Relaxed structures: ZnHg2S2Se

In ZnHg2S2Se, every Hg atom was replaced by Be, Mg or Pb. Each began in the structure of ZnHg2S2Se, and the atoms and the lattice relaxed within its symmetry.

ZnHg2S2Se (C2), relaxed in PBEsol (VASP):
{"group": "C2", "cell": {"a": 6.572, "b": 4.338, "c": 9.387, "beta": 94.17}, "sites": [["Hg", "4c", 0.1466, 0.1564, 0.1826], ["S", "4c", 0.2464, 0.2836, 0.639], ["Se", "2a", 0, 0.5354, 0], ["Zn", "2b", 0, 0.5846, 0.5]]}

ZnHg2S2Se (C2), relaxed in LDA (GPAW):
{"group": "C2", "cell": {"a": 6.527, "b": 4.189, "c": 9.246, "beta": 93.24}, "sites": [["Hg", "4c", 0.1543, 0.167, 0.1827], ["S", "4c", 0.2454, 0.2713, 0.6406], ["Se", "2a", 0, 0.5541, 0], ["Zn", "2b", 0, 0.5692, 0.5]]}

ZnHg2S2Se (C2), relaxed in vdW-DF2 (VASP) (doubtful: it relaxed to a cell whose proportions differ from the given one's by over 8%):
{"group": "C2", "cell": {"a": 6.674, "b": 4.917, "c": 10.008, "beta": 96.43}, "sites": [["Hg", "4c", 0.1184, 0.1363, 0.1869], ["S", "4c", 0.2486, 0.8153, 0.3669], ["Se", "2a", 0, 0.4839, 0], ["Zn", "2b", 0, 0.613, 0.5]]}

ZnHg2S2Se (C2), relaxed in r2SCAN (VASP) (doubtful: it relaxed to a cell whose proportions differ from the given one's by over 8%):
{"group": "C2", "cell": {"a": 6.447, "b": 4.65, "c": 9.612, "beta": 96.69}, "sites": [["Hg", "4c", 0.121, 0.142, 0.1858], ["S", "4c", 0.2462, 0.8082, 0.3645], ["Se", "2a", 0, 0.4974, 0], ["Zn", "2b", 0, 0.6021, 0.5]]}

ZnHg2S2Se (C2), relaxed in r2SCAN0 (VASP) (doubtful: it relaxed to a cell whose proportions differ from the given one's by over 8%):
{"group": "C2", "cell": {"a": 6.398, "b": 4.69, "c": 9.582, "beta": 96.93}, "sites": [["Hg", "4c", 0.1151, 0.1411, 0.1859], ["S", "4c", 0.2437, 0.8133, 0.3634], ["Se", "2a", 0, 0.4908, 0], ["Zn", "2b", 0, 0.6003, 0.5]]}

ZnBe2S2Se (started in C222), relaxed in r2SCAN (VASP):
{"group": "C2", "cell": {"a": 6.523, "b": 3.494, "c": 8.265, "beta": 90.02}, "sites": [["Be", "4c", 0.25, 0.7495, 0.8329], ["S", "4c", 0.2498, 0.2497, 0.6801], ["Se", "2a", 0, 0.4994, 0], ["Zn", "2b", 0, 0.5022, 0.5]]}

ZnMg2S2Se (C2), relaxed in r2SCAN (VASP):
{"group": "C2", "cell": {"a": 6.316, "b": 3.912, "c": 9.147, "beta": 95.4}, "sites": [["Mg", "4c", 0.139, 0.8106, 0.825], ["S", "4c", 0.2258, 0.7727, 0.3353], ["Se", "2a", 0, 0.3149, 0], ["Zn", "2b", 0, 0.5186, 0.5]]}

ZnPb2S2Se (C2), relaxed in LDA (GPAW):
{"group": "C2", "cell": {"a": 6.469, "b": 4.451, "c": 9.783, "beta": 92.09}, "sites": [["Pb", "4c", 0.1341, 0.8341, 0.8123], ["S", "4c", 0.233, 0.772, 0.3653], ["Se", "2a", 0, 0.2866, 0], ["Zn", "2b", 0, 0.5012, 0.5]]}

ZnPb2S2Se (C2), relaxed in vdW-DF2 (VASP):
{"group": "C2", "cell": {"a": 6.807, "b": 4.926, "c": 10.246, "beta": 92.3}, "sites": [["Pb", "4c", 0.1292, 0.8621, 0.8123], ["S", "4c", 0.2316, 0.7538, 0.3658], ["Se", "2a", 0, 0.2809, 0], ["Zn", "2b", 0, 0.4874, 0.5]]}

ZnPb2S2Se (C2), relaxed in r2SCAN (VASP):
{"group": "C2", "cell": {"a": 6.528, "b": 4.705, "c": 9.933, "beta": 91.57}, "sites": [["Pb", "4c", 0.1297, 0.8504, 0.8122], ["S", "4c", 0.2356, 0.7611, 0.366], ["Se", "2a", 0, 0.2796, 0], ["Zn", "2b", 0, 0.4973, 0.5]]}

ZnPb2S2Se (C2), relaxed in r2SCAN0 (VASP):
{"group": "C2", "cell": {"a": 6.478, "b": 4.744, "c": 9.888, "beta": 91.23}, "sites": [["Pb", "4c", 0.1284, 0.8581, 0.8124], ["S", "4c", 0.2356, 0.7576, 0.3656], ["Se", "2a", 0, 0.2782, 0], ["Zn", "2b", 0, 0.4903, 0.5]]}

ZnPb2S2Se (C2), held on the lattice of ZnHg2S2Se, relaxed in PBEsol (VASP) (doubtful):
{"group": "C2", "cell": {"a": 6.572, "b": 4.339, "c": 9.387, "beta": 94.17}, "sites": [["Pb", "4c", 0.1514, 0.1703, 0.1906], ["S", "4c", 0.2064, 0.1993, 0.6315], ["Se", "2a", 0, 0.6948, 0], ["Zn", "2b", 0, 0.566, 0.5]]}

ZnPb2S2Se (C2), held on the lattice of ZnHg2S2Se, relaxed in r2SCAN (VASP) (doubtful: it relaxed to a cell whose proportions differ from the given one's by over 8%):
{"group": "C2", "cell": {"a": 6.448, "b": 4.649, "c": 9.609, "beta": 96.64}, "sites": [["Pb", "4c", 0.1364, 0.1632, 0.1895], ["S", "4c", 0.2344, 0.2203, 0.6347], ["Se", "2a", 0, 0.7137, 0], ["Zn", "2b", 0, 0.5195, 0.5]]}
